Relaxed structures: YTaO4

In YTaO4, one Ta atom in 4 was replaced by Sc, Mn or Cd. All runs used one cell of 24 atoms, in which the atoms and the lattice relaxed.

Sc substituting for Ta in YTaO4 (C2/c), 1 in 4, spin-polarized, relaxed in r2SCAN (VASP):
24
Lattice="0.1762 -5.4741 3.8718 0.1762 5.4741 3.8718 -7.0192 0 0.0493" pbc="T T T"
O -2.51 -0.32 0.834
Sc -4.343 0.963 0.999
O -6.176 -0.32 1.164
O -1.168 3.18 2.535
O -4.605 -2.348 2.631
Y -2.472 -1.385 2.892
O -4.243 0.248 2.896
Ta -5.944 -1.074 2.95
O -0.808 0.363 3.038
Y -6.038 4.089 2.978
O -3.905 3.126 3.238
O -0.323 -2.295 3.285
O -2.699 -3.074 4.489
O -6.283 2.3 4.509
Y -0.657 -4.034 4.846
O -5.921 -0.345 4.779
Ta -0.657 1.1 4.846
Y -4.167 1.407 4.871
O -2.412 -0.345 4.963
O -2.051 2.3 5.232
O -5.634 -3.074 5.253
O -0.507 0.363 6.654
Ta -2.39 -1.074 6.791
O -4.091 0.248 6.846

Sc substituting for Ta in YTaO4 (C2/c), 1 in 4, spin-polarized, relaxed in PBEsol (VASP):
24
Lattice="0.1695 -5.4188 3.8488 0.1695 5.4188 3.8488 -6.9852 0 0.0594" pbc="T T T"
O -2.494 -0.32 0.845
Sc -4.323 1.04 0.999
O -6.152 -0.32 1.153
O -4.579 -2.346 2.604
O -1.157 3.126 2.555
Y -2.477 -1.397 2.9
Ta -5.916 -1.057 2.925
O -4.227 0.236 2.882
Y -6 4.021 2.947
O -0.8 0.335 3.017
O -0.335 -2.293 3.233
O -3.898 3.073 3.243
O -2.67 -3.022 4.505
O -6.254 2.293 4.498
Y -0.661 -3.983 4.818
O -5.905 -0.317 4.757
Ta -0.661 1.078 4.818
Y -4.154 1.384 4.848
O -2.402 -0.317 4.939
O -5.638 -3.022 5.192
O -2.053 2.293 5.198
O -0.522 0.335 6.62
Ta -2.392 -1.057 6.772
O -4.081 0.236 6.814

Mn substituting for Ta in YTaO4 (C2/c), 1 in 4, spin-polarized, relaxed in r2SCAN (VASP):
24
Lattice="0.1988 -5.5089 3.7754 0.1988 5.5089 3.7754 -7.0288 0 0.0098" pbc="T T T"
O -2.306 -0.432 0.811
Mn -4.343 1.219 0.95
Y -0.829 1.377 0.945
O -6.381 -0.432 1.088
O -4.587 -2.265 2.45
O -4.193 0.417 2.512
O -1.054 3.174 2.457
Y -2.504 -1.427 2.826
Ta -6.033 -1.15 2.81
Y -5.983 4.082 2.849
O -0.839 0.33 3.023
O -0.405 -2.334 3.209
O -3.901 3.244 3.225
O -6.235 2.32 4.378
O -2.822 -3.259 4.462
O -5.72 -0.333 4.552
Ta -0.63 1.18 4.72
Y -4.144 1.475 4.725
O -2.569 -0.333 4.898
O -5.467 -3.259 4.988
O -2.054 2.32 5.072
O -0.421 0.33 6.418
Ta -2.256 -1.15 6.641
O -4.096 0.417 6.939

Mn substituting for Ta in YTaO4 (C2/c), 1 in 4, spin-polarized, relaxed in PBEsol (VASP):
24
Lattice="0.2084 -5.4625 3.786 0.2084 5.4625 3.786 -6.9281 0 -0.0134" pbc="T T T"
O -2.324 -0.398 0.835
Mn -4.278 1.141 0.938
O -6.232 -0.398 1.041
O -4.514 -2.262 2.441
O -1.033 3.153 2.453
O -4.16 0.397 2.551
Y -2.459 -1.426 2.83
Ta -5.929 -1.1 2.791
Y -5.888 4.036 2.832
O -0.791 0.325 2.996
O -0.387 -2.309 3.223
O -3.834 3.201 3.222
O -6.139 2.311 4.365
O -2.784 -3.242 4.47
O -5.661 -0.321 4.572
Y -0.605 -4.078 4.731
Ta -0.605 1.13 4.731
Y -4.07 1.47 4.724
O -2.479 -0.321 4.876
O -5.355 -3.242 4.978
O -2 2.311 5.083
O -0.42 0.325 6.466
Ta -2.21 -1.1 6.657
O -3.979 0.397 6.898

Cd substituting for Ta in YTaO4 (C2/c), 1 in 4, spin-polarized, relaxed in r2SCAN (VASP):
24
Lattice="0.1636 -5.5176 3.9018 0.1636 5.5176 3.9018 -7.0528 0 0.0769" pbc="T T T"
O -2.44 -0.383 0.829
Cd -4.367 1.013 1.024
O -6.294 -0.383 1.218
O -1.217 3.196 2.544
O -4.611 -2.329 2.64
Y -2.478 -1.393 2.922
Ta -5.976 -1.099 2.999
O -4.277 0.239 3.036
Y -6.093 4.124 3.027
O -0.85 0.361 3.082
O -0.301 -2.322 3.328
O -3.96 3.189 3.309
O -2.648 -3.049 4.508
O -6.343 2.305 4.564
O -5.971 -0.357 4.828
Y -0.677 -4.098 4.887
Ta -0.677 1.1 4.887
Y -4.204 1.487 4.925
O -2.436 -0.357 5.023
O -5.759 -3.049 5.342
O -2.064 2.305 5.287
O -0.504 0.361 6.692
O -4.13 0.239 6.814
Ta -2.431 -1.099 6.852

Cd substituting for Ta in YTaO4 (C2/c), 1 in 4, spin-polarized, relaxed in PBEsol (VASP):
24
Lattice="0.1633 -5.4679 3.883 0.1633 5.4679 3.883 -6.9948 0 0.0747" pbc="T T T"
O -2.428 -0.378 0.836
Cd -4.331 1.077 1.017
O -6.234 -0.378 1.199
O -4.583 -2.339 2.618
O -1.174 3.152 2.556
Y -2.484 -1.402 2.921
Ta -5.932 -1.081 2.978
O -4.245 0.213 3.015
Y -6.015 4.066 2.997
O -0.829 0.339 3.057
O -0.33 -2.316 3.287
O -3.916 3.129 3.3
O -2.608 -2.988 4.539
O -6.285 2.302 4.542
O -5.937 -0.325 4.81
Y -0.67 -4.053 4.863
Ta -0.67 1.076 4.863
Y -4.168 1.447 4.9
O -2.398 -0.325 4.991
O -5.727 -2.988 5.262
O -2.051 2.302 5.259
O -0.511 0.339 6.669
Ta -2.404 -1.081 6.823
O -4.091 0.213 6.786
